Relaxed structures: Li2Co3NbO8

In Li2Co3NbO8, one Co atom in 6 was replaced by V, Ni or Sn. All runs used one cell of 28 atoms, in which the atoms and the lattice relaxed.

Li2Co3NbO8 (P63mc), relaxed in PBEsol (VASP):
{"group": "P6_3mc", "cell": {"a": 5.693, "c": 9.225}, "sites": [["Co", "6c", 0.1689, 0.3378, 0.2154], ["Li", "2a", 0, 0, 0.4976], ["Li", "2b", "1/3", "2/3", 0.8962], ["Nb", "2b", "1/3", "2/3", 0.4951], ["O", "2a", 0, 0, 0.3078], ["O", "2b", "1/3", "2/3", 0.1128], ["O", "6c", 0.0376, 0.5188, 0.3335], ["O", "6c", 0.1647, 0.3293, 0.6004]]}

Li2Co3NbO8 (P63mc), relaxed in r2SCAN (VASP):
{"group": "P6_3mc", "cell": {"a": 5.709, "c": 9.338}, "sites": [["Co", "6c", 0.1693, 0.3387, 0.2157], ["Li", "2a", 0, 0, 0.4962], ["Li", "2b", "1/3", "2/3", 0.8984], ["Nb", "2b", "1/3", "2/3", 0.4954], ["O", "2a", 0, 0, 0.3089], ["O", "2b", "1/3", "2/3", 0.112], ["O", "6c", 0.0356, 0.5178, 0.3335], ["O", "6c", 0.163, 0.3261, 0.5997]]}

V substituting for Co in Li2Co3NbO8 (P63mc), 1 in 6, spin-polarized, relaxed in PBEsol (VASP):
28
Lattice="5.7327 0 0 -2.8663 4.9212 -0.0315 0 -0.059 9.3313" pbc="T T T"
O 1.408 0.777 0.945
O 4.325 0.777 0.945
O 2.866 3.27 0.908
O 0 3.248 1.047
Co 0 1.627 2.004
Co -1.415 4.053 1.982
Co 1.415 4.053 1.982
O 2.866 4.883 2.832
O -1.269 2.525 3.082
O 1.269 2.525 3.082
O 0 4.71 3.06
Li 2.866 1.616 3.638
Li 0 -0.006 4.622
Nb 0 3.27 4.565
O 0 1.631 5.548
O 2.866 1.61 5.644
O -1.451 4.093 5.555
O 1.451 4.093 5.555
Co 1.453 0.831 6.646
Co 4.28 0.831 6.646
V 2.866 3.173 6.744
O 0 -0.001 7.498
O 2.866 0.163 7.806
O 1.576 2.351 7.833
O 4.157 2.351 7.833
Li 0 3.249 8.422
Nb 2.866 1.497 9.316
Li 2.866 4.841 9.26

Ni substituting for Co in Li2Co3NbO8 (P63mc), 1 in 6, spin-polarized, relaxed in PBEsol (VASP):
28
Lattice="5.6811 0 0 -2.8405 4.9461 -0.0129 0 -0.024 9.2858" pbc="T T T"
O 1.417 0.795 0.946
O 4.264 0.795 0.946
O 2.841 3.334 0.912
O 0 3.291 1.047
Co 0 1.67 1.99
Co -1.4 4.112 1.986
Co 1.4 4.112 1.986
O 0 0.007 2.846
O -1.27 2.567 3.079
O 1.27 2.567 3.079
O 0 4.747 3.07
Li 2.841 1.623 3.661
Li 0 -0.007 4.602
Nb 0 3.263 4.574
O -1.397 4.168 5.504
O 1.397 4.168 5.504
O 0 1.607 5.581
O 2.841 1.628 5.725
Co 1.438 0.811 6.645
Co 4.243 0.811 6.645
Ni 2.841 3.261 6.635
O 0 -0.018 7.482
O 2.841 0.155 7.73
O 1.532 2.3 7.81
O 4.149 2.3 7.81
Li 0 3.277 8.343
Nb 2.841 1.655 9.235
Li 0 0.007 9.253

Sn substituting for Co in Li2Co3NbO8 (P63mc), 1 in 6, spin-polarized, relaxed in PBEsol (VASP):
28
Lattice="5.7474 0 0 -2.8737 5.0436 -0.0484 0 -0.091 9.3588" pbc="T T T"
Nb 2.874 1.585 0.001
Li 2.874 5.013 -0.024
O 2.874 3.323 0.895
O 1.428 0.766 0.966
O 4.319 0.766 0.966
O 0 3.298 1.057
Co 0 1.652 1.995
Co -1.416 4.13 1.965
Co 1.416 4.13 1.965
O 2.874 4.993 2.791
O 0 4.791 3.033
O -1.274 2.582 3.067
O 1.274 2.582 3.067
Li 2.874 1.601 3.617
Nb 0 3.315 4.52
Li 0 0.11 4.587
O -1.44 4.262 5.477
O 1.44 4.262 5.477
O 0 1.718 5.573
O 2.874 1.549 5.661
Co 1.444 0.816 6.681
Co 4.304 0.816 6.681
Sn 2.874 3.291 6.688
O 0 0.073 7.604
O 2.874 0.131 7.822
O 1.539 2.319 7.923
O 4.208 2.319 7.923
Li 0 3.277 8.463
